Relaxed structures: TiSn3S4Te4

Shear strain was applied to TiSn3S4Te4 between [100] and [010]. The strain is the decrease of the right angle between them, in hundredths of a radian. Indices refer to the conventional cell of the ordered crystal (C2/m). Only the atoms relaxed in the strained cells.

TiSn3S4Te4 (C2/m), relaxed in PBEsol (GPAW):
{"group": "C2/m", "cell": {"a": 12.556, "b": 8.547, "c": 7.16, "beta": 123.71}, "sites": [["S", "8j", 0.0009, 0.2962, 0.268], ["Sn", "2b", 0, 0.5, 0], ["Sn", "4f", 0.25, 0.25, 0.5], ["Te", "4i", 0.2155, 0, 0.7486], ["Te", "4i", 0.2297, 0, 0.1956], ["Ti", "2d", 0, 0.5, 0.5]]}

TiSn3S4Te4 (C2/m), relaxed in optB88-vdW (CP2K):
{"group": "C2/m", "cell": {"a": 12.725, "b": 9.022, "c": 7.273, "beta": 123.74}, "sites": [["S", "8j", 0.0025, 0.3041, 0.7319], ["Sn", "2b", 0, 0.5, 0], ["Sn", "4f", 0.25, 0.25, 0.5], ["Te", "4i", 0.2099, 0, 0.7435], ["Te", "4i", 0.2254, 0, 0.1935], ["Ti", "2d", 0, 0.5, 0.5]]}

TiSn3S4Te4 (C2/m), +1.8% shear strain between [100] and [010], relaxed in r2SCAN (VASP):
{"group": "P-1", "cell": {"a": 7.311, "b": 7.65, "c": 7.779, "alpha": 67.43, "beta": 62.54, "gamma": 62.76}, "sites": [["S", "2i", 0.2688, 0.2915, 0.6961], ["S", "2i", 0.2719, 0.6968, 0.2924], ["Sn", "1e", 0.5, 0.5, 0], ["Sn", "1f", 0.5, 0, 0.5], ["Sn", "1g", 0, 0.5, 0.5], ["Te", "2i", 0.2047, 0.7654, 0.767], ["Te", "2i", 0.249, 0.2202, 0.2253], ["Ti", "1h", 0.5, 0.5, 0.5]]}

TiSn3S4Te4 (C2/m), +1.8% shear strain between [100] and [010], relaxed in PBEsol (GPAW):
{"group": "P-1", "cell": {"a": 7.16, "b": 7.531, "c": 7.658, "alpha": 68.48, "beta": 62.58, "gamma": 62.81}, "sites": [["S", "2i", 0.2662, 0.2951, 0.7026], ["S", "2i", 0.2698, 0.7034, 0.2956], ["Sn", "1e", 0.5, 0.5, 0], ["Sn", "1f", 0.5, 0, 0.5], ["Sn", "1g", 0, 0.5, 0.5], ["Te", "2i", 0.1955, 0.7697, 0.771], ["Te", "2i", 0.2514, 0.2128, 0.2181], ["Ti", "1h", 0.5, 0.5, 0.5]]}

TiSn3S4Te4 (C2/m), +1.8% shear strain between [100] and [010], relaxed in optB88-vdW (CP2K):
{"group": "P-1", "cell": {"a": 7.273, "b": 7.733, "c": 7.866, "alpha": 70.68, "beta": 62.93, "gamma": 63.18}, "sites": [["S", "2i", 0.2664, 0.3062, 0.698], ["S", "2i", 0.2697, 0.6987, 0.307], ["Sn", "1e", 0.5, 0.5, 0], ["Sn", "1f", 0.5, 0, 0.5], ["Sn", "1g", 0, 0.5, 0.5], ["Te", "2i", 0.1934, 0.7743, 0.7749], ["Te", "2i", 0.2566, 0.2075, 0.2124], ["Ti", "1h", 0.5, 0.5, 0.5]]}

TiSn3S4Te4 (C2/m), +3.6% shear strain between [100] and [010], relaxed in r2SCAN (VASP):
{"group": "P-1", "cell": {"a": 7.311, "b": 7.586, "c": 7.843, "alpha": 67.43, "beta": 62.43, "gamma": 62.87}, "sites": [["S", "2i", 0.2673, 0.2911, 0.6957], ["S", "2i", 0.2734, 0.6971, 0.2929], ["Sn", "1e", 0.5, 0.5, 0], ["Sn", "1f", 0.5, 0, 0.5], ["Sn", "1g", 0, 0.5, 0.5], ["Te", "2i", 0.2046, 0.7645, 0.7678], ["Te", "2i", 0.249, 0.2177, 0.2279], ["Ti", "1h", 0.5, 0.5, 0.5]]}

TiSn3S4Te4 (C2/m), +3.6% shear strain between [100] and [010], relaxed in PBEsol (GPAW):
{"group": "P-1", "cell": {"a": 7.161, "b": 7.467, "c": 7.721, "alpha": 68.47, "beta": 62.46, "gamma": 62.92}, "sites": [["S", "2i", 0.2643, 0.2949, 0.7023], ["S", "2i", 0.2716, 0.7038, 0.296], ["Sn", "1e", 0.5, 0.5, 0], ["Sn", "1f", 0.5, 0, 0.5], ["Sn", "1g", 0, 0.5, 0.5], ["Te", "2i", 0.1954, 0.769, 0.7716], ["Te", "2i", 0.2515, 0.2102, 0.2207], ["Ti", "1h", 0.5, 0.5, 0.5]]}

TiSn3S4Te4 (C2/m), +3.6% shear strain between [100] and [010], relaxed in optB88-vdW (CP2K):
{"group": "P-1", "cell": {"a": 7.273, "b": 7.667, "c": 7.932, "alpha": 70.67, "beta": 62.81, "gamma": 63.3}, "sites": [["S", "2i", 0.2647, 0.3058, 0.6977], ["S", "2i", 0.2713, 0.6991, 0.3075], ["Sn", "1e", 0.5, 0.5, 0], ["Sn", "1f", 0.5, 0, 0.5], ["Sn", "1g", 0, 0.5, 0.5], ["Te", "2i", 0.1934, 0.774, 0.7752], ["Te", "2i", 0.2567, 0.205, 0.2148], ["Ti", "1h", 0.5, 0.5, 0.5]]}

TiSn3S4Te4 (C2/m), +5.4% shear strain between [100] and [010], relaxed in r2SCAN (VASP):
{"group": "P-1", "cell": {"a": 7.312, "b": 7.523, "c": 7.891, "alpha": 87.93, "beta": 62.55, "gamma": 62.97}, "sites": [["S", "2i", 0.0389, 0.7093, 0.6954], ["S", "2i", 0.4315, 0.3024, 0.2936], ["Sn", "1b", 0, 0, 0.5], ["Sn", "1e", 0.5, 0.5, 0], ["Sn", "1h", 0.5, 0.5, 0.5], ["Te", "2i", 0.0267, 0.2363, 0.7688], ["Te", "2i", 0.4795, 0.2151, 0.7697], ["Ti", "1g", 0, 0.5, 0.5]]}

TiSn3S4Te4 (C2/m), +5.4% shear strain between [100] and [010], relaxed in PBEsol (GPAW):
{"group": "P-1", "cell": {"a": 7.161, "b": 7.404, "c": 7.755, "alpha": 87.12, "beta": 62.78, "gamma": 63.03}, "sites": [["S", "2i", 0.0356, 0.7053, 0.7019], ["S", "2i", 0.4302, 0.2958, 0.2963], ["Sn", "1b", 0, 0, 0.5], ["Sn", "1e", 0.5, 0.5, 0], ["Sn", "1h", 0.5, 0.5, 0.5], ["Te", "2i", 0.0324, 0.2317, 0.7723], ["Te", "2i", 0.4748, 0.2075, 0.7767], ["Ti", "1g", 0, 0.5, 0.5]]}

TiSn3S4Te4 (C2/m), +5.4% shear strain between [100] and [010], relaxed in optB88-vdW (CP2K):
{"group": "P-1", "cell": {"a": 7.273, "b": 7.601, "c": 7.967, "alpha": 85.65, "beta": 63.12, "gamma": 63.42}, "sites": [["S", "2i", 0.0397, 0.6945, 0.6974], ["S", "2i", 0.4191, 0.3005, 0.3079], ["Sn", "1b", 0, 0, 0.5], ["Sn", "1e", 0.5, 0.5, 0], ["Sn", "1h", 0.5, 0.5, 0.5], ["Te", "2i", 0.0314, 0.2263, 0.7754], ["Te", "2i", 0.4739, 0.2024, 0.7828], ["Ti", "1g", 0, 0.5, 0.5]]}
